Ta8Pt (I4/mmm)

The starting structure is a calculated one from the Alexandria database (agm003268024).

How was it computed?
We optimised the atoms and lattice with plane-wave r2SCAN in our DFT code, keeping the symmetry. We then ran the hybrid HSE06 (our DFT code) on the result. For comparison we relaxed it with PBEsol (our DFT code) and the machine-learned potential PET-OMat-S.

Computing times, on virtual CPUs of a shared AMD EPYC server
Method | k-points | One run
r2SCAN (our DFT code) | 10×10×10 | 1.7 min on 1 CPU
r2SCAN (VASP) | 10×10×10 | not given
PBEsol (our DFT code) | 10×10×10 | 70 s on 1 CPU
r2SCAN+SOC (our DFT code) | 10×10×10 | 77 s on 4 CPUs
HSE06 (our DFT code) | 10×10×10 | 2.1 min on 16 CPUs
HSE12s (our DFT code) | 10×10×10 | 84 s on 16 CPUs
PET-OMat-S | n/a | under 1 s on 1 CPU
One run is the wall time to compute the 9-atom cell from scratch, at fixed geometry with those k-points, plus any analysis of its bands, orbitals and charges, which differs between methods.

HSE06 tends to make a metal's bands too wide and its moments too large, so a GGA is often nearer to measurement. The density of states is a broadened average over interpolated bands, and can be 20% or more from the value at the Fermi level itself.

Where are the atoms?
data_Ta8Pt
_symmetry_space_group_name_H-M 'I4/mmm'
_symmetry_Int_Tables_number 139
_cell_length_a 9.678
_cell_length_b 9.678
_cell_length_c 3.383
_cell_angle_alpha 90
_cell_angle_beta 90
_cell_angle_gamma 90
loop_
_atom_site_label
_atom_site_fract_x
_atom_site_fract_y
_atom_site_fract_z
Ta1 0.3334 0.3334 0
Ta2 0 0.332 0
Pt1 0 0 0

What does the calculation predict?
Formation energy (eV/atom): r2SCAN gives −0.210, PBEsol gives −0.196, PET-OMat-S gives −0.191
Volume per atom (Å³): r2SCAN gives 17.61, PBEsol gives 17.27, PET-OMat-S gives 17.87
Bulk modulus (GPa): PBEsol gives 222, PET-OMat-S gives 200
Density of states at E_F (states/eV per atom): r2SCAN gives 0.67, HSE06 gives 0.55, PBEsol gives 0.71
Shear modulus (GPa): PBEsol gives 82, PET-OMat-S gives 58
Debye temperature from elasticity (K): PBEsol gives 280, PET-OMat-S gives 236
Highest phonon at Γ (cm⁻¹): PBEsol gives 184, PET-OMat-S gives 170

It has no band gap in r2SCAN, and the states at the Fermi level are mainly Ta d. It has none in HSE06 or HSE12s either.

What is known of its stability?
At 0 K, PBEsol finds no imaginary vibration at the zone centre, though PET-OMat-S finds it unstable, with imaginary vibration in a supercell of 36 atoms (down to 35i cm⁻¹).